Relaxed structures: TiO2

In TiO2, a fraction x of the Ti atoms was replaced by Hf. Every composition used one cell of 12 atoms with 4 of these sites, and the atoms and the lattice relaxed.

HfTiO4 (I41md), relaxed in PBE (CP2K):
{"group": "I4_1md", "cell": {"a": 6.71, "c": 6.195}, "sites": [["Hf", "4a", 0, 0, 0.749], ["O", "8b", 0, 0.3053, 0.2621], ["O", "8b", 0, 0.3073, 0.7387], ["Ti", "4a", 0, 0, 0.2494]]}

Hf3TiO8 (Immm), relaxed in PBE (CP2K):
{"group": "Immm", "cell": {"a": 6.327, "b": 6.76, "c": 6.773}, "sites": [["Hf", "2b", 0, 0.5, 0.5], ["Hf", "4f", 0.2497, 0, 0.5], ["O", "4g", 0, 0.3008, 0], ["O", "4h", 0, 0.196, 0.5], ["O", "8m", 0.239, 0, 0.1906], ["Ti", "2a", 0, 0, 0]]}
